Relaxed structures: Ba4Ca5

One point defect at a time was put into Ba4Ca5: Ca vacancy (next to 6 Ba and 6 Ca); Ca interstitial. The perfect cell has 27 atoms. Its lattice was held, and the atoms relaxed.

Ba4Ca5 (I4/mmm), relaxed in r2SCAN:
{"group": "I4/mmm", "cell": {"a": 12.438, "c": 6.166}, "sites": [["Ba", "8i", 0, 0.321, 0], ["Ca", "2a", 0, 0, 0], ["Ca", "8h", 0.1592, 0.1592, 0.5]]}

Ba4Ca5 (I4/mmm), relaxed in PBEsol:
{"group": "I4/mmm", "cell": {"a": 12.004, "c": 6.043}, "sites": [["Ba", "8i", 0, 0.3234, 0], ["Ca", "2a", 0, 0, 0], ["Ca", "8h", 0.1606, 0.1606, 0.5]]}

Ba4Ca5 (I4/mmm), relaxed in r2SCAN+D4:
{"group": "I4/mmm", "cell": {"a": 12.386, "c": 6.15}, "sites": [["Ba", "8i", 0, 0.3212, 0], ["Ca", "2a", 0, 0, 0], ["Ca", "8h", 0.1593, 0.1593, 0.5]]}

A neutral Ca vacancy (next to 6 Ba and 6 Ca) in Ba4Ca5 (I4/mmm), 27-atom cell, relaxed in r2SCAN:
{"group": "Fmm2", "cell": {"a": 17.591, "b": 18.497, "c": 17.591}, "sites": [["Ba", "8d", 0.1636, 0, 0.1506], ["Ba", "8d", 0.1649, 0, 0.8441], ["Ba", "16e", 0.1477, 0.1585, 0.3358], ["Ba", "16e", 0.1602, 0.1675, 0.6678], ["Ca", "4a", 0, 0, 0.6723], ["Ca", "4a", 0, 0, 0.9951], ["Ca", "8c", 0, 0.1655, 0.847], ["Ca", "8c", 0, 0.1666, 0.143], ["Ca", "8c", 0, 0.1697, 0.5086], ["Ca", "8d", 0.1467, 0, 0.505], ["Ca", "16e", 0.1679, 0.171, 0.9956]]}

A neutral Ca vacancy (next to 6 Ba and 6 Ca) in Ba4Ca5 (I4/mmm), 27-atom cell, relaxed in PBEsol:
{"group": "Fmm2", "cell": {"a": 16.977, "b": 18.129, "c": 16.977}, "sites": [["Ba", "8d", 0.1602, 0, 0.1575], ["Ba", "8d", 0.1653, 0, 0.8411], ["Ba", "16e", 0.1519, 0.1622, 0.3359], ["Ba", "16e", 0.1625, 0.1665, 0.6662], ["Ca", "4a", 0, 0, 0.6702], ["Ca", "4a", 0, 0, 0.9957], ["Ca", "8c", 0, 0.1653, 0.8429], ["Ca", "8c", 0, 0.169, 0.1484], ["Ca", "8c", 0, 0.1695, 0.5071], ["Ca", "8d", 0.151, 0, 0.5023], ["Ca", "16e", 0.1667, 0.1684, 0.997]]}

A neutral Ca vacancy (next to 6 Ba and 6 Ca) in Ba4Ca5 (I4/mmm), 27-atom cell, relaxed in r2SCAN+D4:
{"group": "Fmm2", "cell": {"a": 17.517, "b": 18.451, "c": 17.517}, "sites": [["Ba", "8d", 0.1642, 0, 0.1494], ["Ba", "8d", 0.1661, 0, 0.8446], ["Ba", "16e", 0.1462, 0.1573, 0.3352], ["Ba", "16e", 0.1602, 0.1679, 0.6688], ["Ca", "4a", 0, 0, 0.6744], ["Ca", "4a", 0, 0, 0.9943], ["Ca", "8c", 0, 0.1654, 0.8477], ["Ca", "8c", 0, 0.1656, 0.1419], ["Ca", "8c", 0, 0.1702, 0.5092], ["Ca", "8d", 0.1445, 0, 0.5053], ["Ca", "16e", 0.169, 0.1714, 0.995]]}

A neutral Ca interstitial in Ba4Ca5 (I4/mmm), 27-atom cell, relaxed in r2SCAN:
{"group": "I4/mmm", "cell": {"a": 12.438, "c": 18.497}, "sites": [["Ba", "8i", 0, 0.2994, 0], ["Ba", "16n", 0, 0.325, 0.3388], ["Ca", "4e", 0, 0, 0.0915], ["Ca", "4e", 0, 0, 0.3246], ["Ca", "8h", 0.1575, 0.1575, 0.5], ["Ca", "16m", 0.1748, 0.1748, 0.178]]}

A neutral Ca interstitial in Ba4Ca5 (I4/mmm), 27-atom cell, relaxed in PBEsol:
{"group": "I4/mmm", "cell": {"a": 12.004, "c": 18.129}, "sites": [["Ba", "8i", 0, 0.301, 0], ["Ba", "16n", 0, 0.3275, 0.338], ["Ca", "4e", 0, 0, 0.0901], ["Ca", "4e", 0, 0, 0.3253], ["Ca", "8h", 0.1593, 0.1593, 0.5], ["Ca", "16m", 0.1756, 0.1756, 0.1776]]}

A neutral Ca interstitial in Ba4Ca5 (I4/mmm), 27-atom cell, relaxed in r2SCAN+D4:
{"group": "I4/mmm", "cell": {"a": 12.386, "c": 18.451}, "sites": [["Ba", "8i", 0, 0.2999, 0], ["Ba", "16n", 0, 0.3252, 0.3388], ["Ca", "4e", 0, 0, 0.0913], ["Ca", "4e", 0, 0, 0.3247], ["Ca", "8h", 0.1577, 0.1577, 0.5], ["Ca", "16m", 0.1749, 0.1749, 0.1779]]}
